Relaxed structures: Co3Ir2Si10

Biaxial strain was applied to Co3Ir2Si10 in the (010) plane. Positive strain is tensile. Indices refer to the conventional cell of the ordered crystal (C2/m). On the cubic axes of the simpler crystal in which Co and Ir aren't told apart, (010) is of the type {110}. The atoms and the rest of the lattice relaxed, so that the only stress is the imposed one.

Co3Ir2Si10 (R-3m), relaxed in PBEsol:
{"group": "R-3m", "cell": {"a": 3.827, "c": 48.073}, "sites": [["Co", "3b", 0, 0, 0.5], ["Co", "6c", 0, 0, 0.3019], ["Ir", "6c", 0, 0, 0.0987], ["Si", "6c", 0, 0, 0.0465], ["Si", "6c", 0, 0, 0.1511], ["Si", "6c", 0, 0, 0.2551], ["Si", "6c", 0, 0, 0.3497], ["Si", "6c", 0, 0, 0.4531]]}

Co3Ir2Si10 (R-3m), -0.8% biaxial strain in the (010) plane, relaxed in PBEsol:
{"group": "C2/m", "cell": {"a": 6.576, "b": 3.86, "c": 16.046, "beta": 97.85}, "sites": [["Co", "2d", 0, 0.5, 0.5], ["Co", "4i", 0.1977, 0.5, 0.0944], ["Ir", "4i", 0.0987, 0, 0.2963], ["Si", "4i", 0.045, 0.5, 0.6412], ["Si", "4i", 0.047, 0, 0.1394], ["Si", "4i", 0.1503, 0, 0.4539], ["Si", "4i", 0.1519, 0.5, 0.9506], ["Si", "4i", 0.2427, 0.5, 0.2355]]}

Co3Ir2Si10 (R-3m), -1.6% biaxial strain in the (010) plane, relaxed in PBEsol:
{"group": "C2/m", "cell": {"a": 6.523, "b": 3.893, "c": 15.916, "beta": 97.85}, "sites": [["Co", "2d", 0, 0.5, 0.5], ["Co", "4i", 0.1968, 0.5, 0.0946], ["Ir", "4i", 0.0982, 0, 0.2968], ["Si", "4i", 0.0431, 0.5, 0.6418], ["Si", "4i", 0.047, 0, 0.1393], ["Si", "4i", 0.1495, 0, 0.4545], ["Si", "4i", 0.1538, 0.5, 0.9502], ["Si", "4i", 0.2396, 0.5, 0.2363]]}

Co3Ir2Si10 (R-3m), -2.4% biaxial strain in the (010) plane, relaxed in PBEsol:
{"group": "C2/m", "cell": {"a": 6.47, "b": 3.927, "c": 15.787, "beta": 97.85}, "sites": [["Co", "2d", 0, 0.5, 0.5], ["Co", "4i", 0.1959, 0.5, 0.0947], ["Ir", "4i", 0.0976, 0, 0.297], ["Si", "4i", 0.0409, 0.5, 0.6424], ["Si", "4i", 0.0471, 0, 0.1391], ["Si", "4i", 0.1487, 0, 0.4551], ["Si", "4i", 0.1557, 0.5, 0.9498], ["Si", "4i", 0.2362, 0.5, 0.237]]}

Co3Ir2Si10 (R-3m), -2.4% biaxial strain in the (010) plane, other dimensions held, relaxed in PBEsol:
{"group": "C2/m", "cell": {"a": 6.47, "b": 3.826, "c": 15.787, "beta": 97.85}, "sites": [["Co", "2d", 0, 0.5, 0.5], ["Co", "4i", 0.197, 0.5, 0.0944], ["Ir", "4i", 0.0981, 0, 0.2967], ["Si", "4i", 0.0442, 0.5, 0.6412], ["Si", "4i", 0.0467, 0, 0.139], ["Si", "4i", 0.15, 0, 0.4544], ["Si", "4i", 0.1529, 0.5, 0.9503], ["Si", "4i", 0.2407, 0.5, 0.2355]]}
